Relaxed structures: La2PtPdP2

Biaxial strain was applied to La2PtPdP2 in the (0001) plane. Positive strain is tensile. The atoms and the rest of the lattice relaxed, so that the only stress is the imposed one.

La2PtPdP2 (P-6m2), relaxed in SOGGA (VASP):
{"group": "P-6m2", "cell": {"a": 4.188, "c": 7.982}, "sites": [["La", "2i", "2/3", "1/3", 0.2493], ["P", "1b", 0, 0, 0.5], ["P", "1c", "1/3", "2/3", 0], ["Pd", "1a", 0, 0, 0], ["Pt", "1d", "1/3", "2/3", 0.5]]}

La2PtPdP2 (P-6m2), relaxed in LDA (GPAW):
{"group": "P-6m2", "cell": {"a": 4.177, "c": 7.993}, "sites": [["La", "2i", "2/3", "1/3", 0.2492], ["P", "1b", 0, 0, 0.5], ["P", "1c", "1/3", "2/3", 0], ["Pd", "1a", 0, 0, 0], ["Pt", "1d", "1/3", "2/3", 0.5]]}

La2PtPdP2 (P-6m2), relaxed in BLYP (SIESTA):
{"group": "P-6m2", "cell": {"a": 4.363, "c": 8.305}, "sites": [["La", "2i", "2/3", "1/3", 0.2491], ["P", "1b", 0, 0, 0.5], ["P", "1c", "1/3", "2/3", 0], ["Pd", "1a", 0, 0, 0], ["Pt", "1d", "1/3", "2/3", 0.5]]}

La2PtPdP2 (P-6m2), -2% biaxial strain in the (0001) plane, relaxed in r2SCAN (our DFT code):
{"group": "P-6m2", "cell": {"a": 4.163, "c": 8.295}, "sites": [["La", "2i", "2/3", "1/3", 0.2494], ["P", "1b", 0, 0, 0.5], ["P", "1c", "1/3", "2/3", 0], ["Pd", "1a", 0, 0, 0], ["Pt", "1d", "1/3", "2/3", 0.5]]}

La2PtPdP2 (P-6m2), -2% biaxial strain in the (0001) plane, relaxed in PBEsol (our DFT code):
{"group": "P-6m2", "cell": {"a": 4.121, "c": 8.211}, "sites": [["La", "2i", "2/3", "1/3", 0.2492], ["P", "1b", 0, 0, 0.5], ["P", "1c", "1/3", "2/3", 0], ["Pd", "1a", 0, 0, 0], ["Pt", "1d", "1/3", "2/3", 0.5]]}

La2PtPdP2 (P-6m2), -2% biaxial strain in the (0001) plane, relaxed in SOGGA (VASP):
{"group": "P-6m2", "cell": {"a": 4.104, "c": 8.173}, "sites": [["La", "2i", "2/3", "1/3", 0.2493], ["P", "1b", 0, 0, 0.5], ["P", "1c", "1/3", "2/3", 0], ["Pd", "1a", 0, 0, 0], ["Pt", "1d", "1/3", "2/3", 0.5]]}

La2PtPdP2 (P-6m2), -2% biaxial strain in the (0001) plane, relaxed in LDA (GPAW):
{"group": "P-6m2", "cell": {"a": 4.093, "c": 8.184}, "sites": [["La", "2i", "2/3", "1/3", 0.2491], ["P", "1b", 0, 0, 0.5], ["P", "1c", "1/3", "2/3", 0], ["Pd", "1a", 0, 0, 0], ["Pt", "1d", "1/3", "2/3", 0.5]]}

La2PtPdP2 (P-6m2), -2% biaxial strain in the (0001) plane, relaxed in HSE06 (our DFT code):
{"group": "P-6m2", "cell": {"a": 4.163, "c": 8.211}, "sites": [["La", "2i", "2/3", "1/3", 0.249], ["P", "1b", 0, 0, 0.5], ["P", "1c", "1/3", "2/3", 0], ["Pd", "1a", 0, 0, 0], ["Pt", "1d", "1/3", "2/3", 0.5]]}

La2PtPdP2 (P-6m2), -1% biaxial strain in the (0001) plane, relaxed in r2SCAN (our DFT code):
{"group": "P-6m2", "cell": {"a": 4.206, "c": 8.203}, "sites": [["La", "2i", "2/3", "1/3", 0.2493], ["P", "1b", 0, 0, 0.5], ["P", "1c", "1/3", "2/3", 0], ["Pd", "1a", 0, 0, 0], ["Pt", "1d", "1/3", "2/3", 0.5]]}

La2PtPdP2 (P-6m2), -1% biaxial strain in the (0001) plane, relaxed in PBEsol (our DFT code):
{"group": "P-6m2", "cell": {"a": 4.163, "c": 8.109}, "sites": [["La", "2i", "2/3", "1/3", 0.2492], ["P", "1b", 0, 0, 0.5], ["P", "1c", "1/3", "2/3", 0], ["Pd", "1a", 0, 0, 0], ["Pt", "1d", "1/3", "2/3", 0.5]]}

La2PtPdP2 (P-6m2), -1% biaxial strain in the (0001) plane, relaxed in SOGGA (VASP):
{"group": "P-6m2", "cell": {"a": 4.146, "c": 8.069}, "sites": [["La", "2i", "2/3", "1/3", 0.2494], ["P", "1b", 0, 0, 0.5], ["P", "1c", "1/3", "2/3", 0], ["Pd", "1a", 0, 0, 0], ["Pt", "1d", "1/3", "2/3", 0.5]]}

La2PtPdP2 (P-6m2), -1% biaxial strain in the (0001) plane, relaxed in HSE06 (our DFT code):
{"group": "P-6m2", "cell": {"a": 4.205, "c": 8.139}, "sites": [["La", "2i", "2/3", "1/3", 0.2491], ["P", "1b", 0, 0, 0.5], ["P", "1c", "1/3", "2/3", 0], ["Pd", "1a", 0, 0, 0], ["Pt", "1d", "1/3", "2/3", 0.5]]}

La2PtPdP2 (P-6m2), +1% biaxial strain in the (0001) plane, relaxed in r2SCAN (our DFT code):
{"group": "P-6m2", "cell": {"a": 4.291, "c": 8.057}, "sites": [["La", "2i", "2/3", "1/3", 0.2493], ["P", "1b", 0, 0, 0.5], ["P", "1c", "1/3", "2/3", 0], ["Pd", "1a", 0, 0, 0], ["Pt", "1d", "1/3", "2/3", 0.5]]}

La2PtPdP2 (P-6m2), +1% biaxial strain in the (0001) plane, relaxed in PBEsol (our DFT code):
{"group": "P-6m2", "cell": {"a": 4.247, "c": 7.948}, "sites": [["La", "2i", "2/3", "1/3", 0.2493], ["P", "1b", 0, 0, 0.5], ["P", "1c", "1/3", "2/3", 0], ["Pd", "1a", 0, 0, 0], ["Pt", "1d", "1/3", "2/3", 0.5]]}

La2PtPdP2 (P-6m2), +1% biaxial strain in the (0001) plane, relaxed in SOGGA (VASP):
{"group": "P-6m2", "cell": {"a": 4.23, "c": 7.903}, "sites": [["La", "2i", "2/3", "1/3", 0.2494], ["P", "1b", 0, 0, 0.5], ["P", "1c", "1/3", "2/3", 0], ["Pd", "1a", 0, 0, 0], ["Pt", "1d", "1/3", "2/3", 0.5]]}

La2PtPdP2 (P-6m2), +1% biaxial strain in the (0001) plane, relaxed in LDA (GPAW):
{"group": "P-6m2", "cell": {"a": 4.219, "c": 7.907}, "sites": [["La", "2i", "2/3", "1/3", 0.2492], ["P", "1b", 0, 0, 0.5], ["P", "1c", "1/3", "2/3", 0], ["Pd", "1a", 0, 0, 0], ["Pt", "1d", "1/3", "2/3", 0.5]]}

La2PtPdP2 (P-6m2), +1% biaxial strain in the (0001) plane, relaxed in HSE06 (our DFT code):
{"group": "P-6m2", "cell": {"a": 4.29, "c": 7.961}, "sites": [["La", "2i", "2/3", "1/3", 0.2492], ["P", "1b", 0, 0, 0.5], ["P", "1c", "1/3", "2/3", 0], ["Pd", "1a", 0, 0, 0], ["Pt", "1d", "1/3", "2/3", 0.5]]}

La2PtPdP2 (P-6m2), +2% biaxial strain in the (0001) plane, relaxed in r2SCAN (our DFT code):
{"group": "P-6m2", "cell": {"a": 4.333, "c": 7.983}, "sites": [["La", "2i", "2/3", "1/3", 0.2494], ["P", "1b", 0, 0, 0.5], ["P", "1c", "1/3", "2/3", 0], ["Pd", "1a", 0, 0, 0], ["Pt", "1d", "1/3", "2/3", 0.5]]}

La2PtPdP2 (P-6m2), +2% biaxial strain in the (0001) plane, relaxed in PBEsol (our DFT code):
{"group": "P-6m2", "cell": {"a": 4.289, "c": 7.87}, "sites": [["La", "2i", "2/3", "1/3", 0.2494], ["P", "1b", 0, 0, 0.5], ["P", "1c", "1/3", "2/3", 0], ["Pd", "1a", 0, 0, 0], ["Pt", "1d", "1/3", "2/3", 0.5]]}

La2PtPdP2 (P-6m2), +2% biaxial strain in the (0001) plane, relaxed in SOGGA (VASP):
{"group": "P-6m2", "cell": {"a": 4.271, "c": 7.821}, "sites": [["La", "2i", "2/3", "1/3", 0.2494], ["P", "1b", 0, 0, 0.5], ["P", "1c", "1/3", "2/3", 0], ["Pd", "1a", 0, 0, 0], ["Pt", "1d", "1/3", "2/3", 0.5]]}

La2PtPdP2 (P-6m2), +2% biaxial strain in the (0001) plane, relaxed in LDA (GPAW):
{"group": "P-6m2", "cell": {"a": 4.26, "c": 7.825}, "sites": [["La", "2i", "2/3", "1/3", 0.2493], ["P", "1b", 0, 0, 0.5], ["P", "1c", "1/3", "2/3", 0], ["Pd", "1a", 0, 0, 0], ["Pt", "1d", "1/3", "2/3", 0.5]]}

La2PtPdP2 (P-6m2), +2% biaxial strain in the (0001) plane, relaxed in HSE06 (our DFT code):
{"group": "P-6m2", "cell": {"a": 4.333, "c": 7.902}, "sites": [["La", "2i", "2/3", "1/3", 0.2492], ["P", "1b", 0, 0, 0.5], ["P", "1c", "1/3", "2/3", 0], ["Pd", "1a", 0, 0, 0], ["Pt", "1d", "1/3", "2/3", 0.5]]}

La2PtPdP2 (P-6m2), +2% biaxial strain in the (0001) plane, relaxed in BLYP (SIESTA):
{"group": "P-6m2", "cell": {"a": 4.45, "c": 8.178}, "sites": [["La", "2i", "2/3", "1/3", 0.2493], ["P", "1b", 0, 0, 0.5], ["P", "1c", "1/3", "2/3", 0], ["Pd", "1a", 0, 0, 0], ["Pt", "1d", "1/3", "2/3", 0.5]]}

La2PtPdP2 (P-6m2), +2% biaxial strain in the (0001) plane, other dimensions held, relaxed in r2SCAN (our DFT code):
{"group": "P-6m2", "cell": {"a": 4.333, "c": 8.128}, "sites": [["La", "2i", "2/3", "1/3", 0.2496], ["P", "1b", 0, 0, 0.5], ["P", "1c", "1/3", "2/3", 0], ["Pd", "1a", 0, 0, 0], ["Pt", "1d", "1/3", "2/3", 0.5]]}

La2PtPdP2 (P-6m2), +2% biaxial strain in the (0001) plane, other dimensions held, relaxed in PBEsol (our DFT code):
{"group": "P-6m2", "cell": {"a": 4.289, "c": 8.025}, "sites": [["La", "2i", "2/3", "1/3", 0.2495], ["P", "1b", 0, 0, 0.5], ["P", "1c", "1/3", "2/3", 0], ["Pd", "1a", 0, 0, 0], ["Pt", "1d", "1/3", "2/3", 0.5]]}

La2PtPdP2 (P-6m2), +2% biaxial strain in the (0001) plane, other dimensions held, relaxed in SOGGA (VASP):
{"group": "P-6m2", "cell": {"a": 4.271, "c": 7.982}, "sites": [["La", "2i", "2/3", "1/3", 0.2496], ["P", "1b", 0, 0, 0.5], ["P", "1c", "1/3", "2/3", 0], ["Pd", "1a", 0, 0, 0], ["Pt", "1d", "1/3", "2/3", 0.5]]}

La2PtPdP2 (P-6m2), +2% biaxial strain in the (0001) plane, other dimensions held, relaxed in LDA (GPAW):
{"group": "P-6m2", "cell": {"a": 4.26, "c": 7.993}, "sites": [["La", "2i", "2/3", "1/3", 0.2494], ["P", "1b", 0, 0, 0.5], ["P", "1c", "1/3", "2/3", 0], ["Pd", "1a", 0, 0, 0], ["Pt", "1d", "1/3", "2/3", 0.5]]}

La2PtPdP2 (P-6m2), +2% biaxial strain in the (0001) plane, other dimensions held, relaxed in HSE06 (our DFT code):
{"group": "P-6m2", "cell": {"a": 4.333, "c": 8.047}, "sites": [["La", "2i", "2/3", "1/3", 0.2493], ["P", "1b", 0, 0, 0.5], ["P", "1c", "1/3", "2/3", 0], ["Pd", "1a", 0, 0, 0], ["Pt", "1d", "1/3", "2/3", 0.5]]}
